Relaxed structures: Nb6Mo5Mn

Films of Nb6Mo5Mn with (001) faces were cut to different thicknesses. Each has the bulk's composition, and bare surfaces. Indices refer to the conventional cell of the ordered crystal (Immm). On the cubic axes of the simpler crystal in which Mn and Mo aren't told apart, (001) is of the type {110}. The in-plane lattice was held at the bulk's, and all atoms relaxed.

The (001) surface of Nb6Mo5Mn (Immm), 6.7 Å film, relaxed in r2SCAN:
12
Lattice="4.5203 0 0 0 6.3957 0 0 0 17.4793" pbc="T T F"
Mo 2.26 3.198 6.524
Mo 2.26 0 6.566
Nb 0 1.582 6.56
Nb 0 4.814 6.56
Mn 0 0 8.74
Nb 2.26 1.574 8.74
Mo 0 3.198 8.74
Nb 2.26 4.822 8.74
Mo 2.26 0 10.914
Nb 0 1.582 10.919
Nb 0 4.814 10.919
Mo 2.26 3.198 10.955

The (001) surface of Nb6Mo5Mn (Immm), 6.7 Å film, relaxed in PBEsol:
12
Lattice="4.4831 0 0 0 6.3454 0 0 0 17.4793" pbc="T T F"
Mo 2.242 0 6.594
Nb 0 1.567 6.575
Mo 2.242 3.173 6.55
Nb 0 4.778 6.575
Mn 0 0 8.74
Nb 2.242 1.564 8.74
Mo 0 3.173 8.74
Nb 2.242 4.781 8.74
Mo 2.242 0 10.885
Nb 0 1.567 10.904
Mo 2.242 3.173 10.929
Nb 0 4.778 10.904

The (001) surface of Nb6Mo5Mn (Immm), 13.4 Å film, relaxed in r2SCAN:
24
Lattice="4.5203 0 0 0 6.3957 0 0 0 24.2015" pbc="T T F"
Mo 2.26 0 6.536
Mo 2.26 3.198 6.51
Nb 0 1.581 6.562
Nb 0 4.815 6.562
Mn 0 0 8.681
Nb 2.26 1.571 8.711
Mo 0 3.198 8.71
Nb 2.26 4.824 8.711
Mo 2.26 0 10.952
Nb 0 1.588 10.957
Mo 2.26 3.198 10.972
Nb 0 4.808 10.957
Mo 0 0 13.229
Nb 2.26 1.61 13.244
Mo 0 3.198 13.25
Nb 2.26 4.786 13.244
Mo 2.26 0 15.491
Nb 0 1.626 15.491
Mn 2.26 3.198 15.52
Nb 0 4.769 15.491
Nb 2.26 1.617 17.639
Nb 2.26 4.779 17.639
Mo 0 0 17.692
Mo 0 3.198 17.665

The (001) surface of Nb6Mo5Mn (Immm), 13.4 Å film, relaxed in PBEsol:
24
Lattice="4.4831 0 0 0 6.3454 0 0 0 24.2015" pbc="T T F"
Mo 2.242 0 6.585
Nb 0 1.566 6.597
Mo 2.242 3.173 6.56
Nb 0 4.78 6.597
Mn 0 0 8.701
Nb 2.242 1.562 8.737
Mo 0 3.173 8.737
Nb 2.242 4.783 8.737
Mo 2.242 0 10.962
Nb 0 1.576 10.967
Mo 2.242 3.173 10.98
Nb 0 4.769 10.967
Mo 0 0 13.221
Nb 2.242 1.596 13.235
Mo 0 3.173 13.239
Nb 2.242 4.749 13.235
Mo 2.242 0 15.465
Nb 0 1.611 15.465
Mn 2.242 3.173 15.5
Nb 0 4.735 15.465
Mo 0 0 17.642
Nb 2.242 1.607 17.605
Mo 0 3.173 17.616
Nb 2.242 4.738 17.605

The (001) surface of Nb6Mo5Mn (Immm), 20.2 Å film, relaxed in r2SCAN:
36
Lattice="4.5203 0 0 0 6.3957 0 0 0 30.9238" pbc="T T F"
Mo 2.26 0 6.515
Nb 0 1.58 6.544
Mo 2.26 3.198 6.49
Nb 0 4.816 6.544
Mn 0 0 8.658
Nb 2.26 1.572 8.69
Mo 0 3.198 8.689
Nb 2.26 4.824 8.69
Mo 2.26 0 10.927
Nb 0 1.587 10.933
Mo 2.26 3.198 10.946
Nb 0 4.809 10.933
Mo 0 0 13.205
Nb 2.26 1.613 13.233
Mo 0 3.198 13.224
Nb 2.26 4.783 13.233
Mo 2.26 0 15.462
Nb 0 1.627 15.462
Mn 2.26 3.198 15.462
Nb 0 4.769 15.462
Mo 0 0 17.718
Nb 2.26 1.613 17.691
Mo 0 3.198 17.7
Nb 2.26 4.783 17.691
Mo 2.26 0 19.997
Nb 0 1.587 19.991
Mo 2.26 3.198 19.978
Nb 0 4.809 19.991
Nb 2.26 1.572 22.234
Mo 0 3.198 22.234
Nb 2.26 4.824 22.234
Mn 0 0 22.266
Mo 2.26 0 24.409
Nb 0 1.58 24.38
Mo 2.26 3.198 24.433
Nb 0 4.816 24.38

The (001) surface of Nb6Mo5Mn (Immm), 20.2 Å film, relaxed in PBEsol:
36
Lattice="4.4831 0 0 0 6.3454 0 0 0 30.9238" pbc="T T F"
Mo 2.242 0 6.589
Nb 0 1.565 6.601
Mo 2.242 3.173 6.564
Nb 0 4.781 6.601
Mn 0 0 8.7
Nb 2.242 1.562 8.739
Mo 0 3.173 8.739
Nb 2.242 4.783 8.739
Mo 2.242 0 10.96
Nb 0 1.576 10.966
Mo 2.242 3.173 10.978
Nb 0 4.77 10.966
Mo 0 0 13.221
Nb 2.242 1.599 13.247
Mo 0 3.173 13.241
Nb 2.242 4.747 13.247
Mo 2.242 0 15.462
Nb 0 1.612 15.462
Mn 2.242 3.173 15.462
Nb 0 4.734 15.462
Mo 0 0 17.702
Nb 2.242 1.599 17.677
Mo 0 3.173 17.683
Nb 2.242 4.747 17.677
Mo 2.242 3.173 19.946
Mo 2.242 0 19.964
Nb 0 1.576 19.957
Nb 0 4.77 19.957
Mn 0 0 22.224
Nb 2.242 1.562 22.184
Mo 0 3.173 22.185
Nb 2.242 4.783 22.184
Mo 2.242 0 24.335
Nb 0 1.565 24.323
Nb 0 4.781 24.323
Mo 2.242 3.173 24.36
